Relaxed structures: TiOCl

Biaxial strain was applied to a sheet of TiOCl in its plane. Positive strain is tensile. Only the atoms relaxed in the strained cells.

A sheet of TiOCl, -2.4% biaxial strain in its plane, relaxed in PBEsol (GPAW):
6
Lattice="3.8941 0 0 0 3.1319 0 0 0 18.4232" pbc="T T F"
Cl 0 1.566 6.68
Ti 0 0 8.471
O 1.947 0 8.582
O 0 1.566 9.841
Ti 1.947 1.566 9.952
Cl 1.947 0 11.743

A sheet of TiOCl, -1.2% biaxial strain in its plane, relaxed in PBEsol (GPAW):
6
Lattice="3.942 0 0 0 3.1704 0 0 0 18.4232" pbc="T T F"
Cl 0 1.585 6.714
Ti 0 0 8.501
O 1.971 0 8.593
O 0 1.585 9.83
Ti 1.971 1.585 9.922
Cl 1.971 0 11.709

A sheet of TiOCl, +1.2% biaxial strain in its plane, relaxed in PBEsol (GPAW):
6
Lattice="4.0377 0 0 0 3.2474 0 0 0 18.4232" pbc="T T F"
Cl 0 1.624 6.778
Ti 0 0 8.559
O 2.019 0 8.623
O 0 1.624 9.8
Ti 2.019 1.624 9.864
Cl 2.019 0 11.645

A sheet of TiOCl, +2.4% biaxial strain in its plane, relaxed in PBEsol (GPAW):
6
Lattice="4.0856 0 0 0 3.2859 0 0 0 18.4232" pbc="T T F"
Cl 0 1.643 6.801
Ti 0 0 8.578
O 2.043 0 8.635
O 0 1.643 9.788
Ti 2.043 1.643 9.845
Cl 2.043 0 11.622
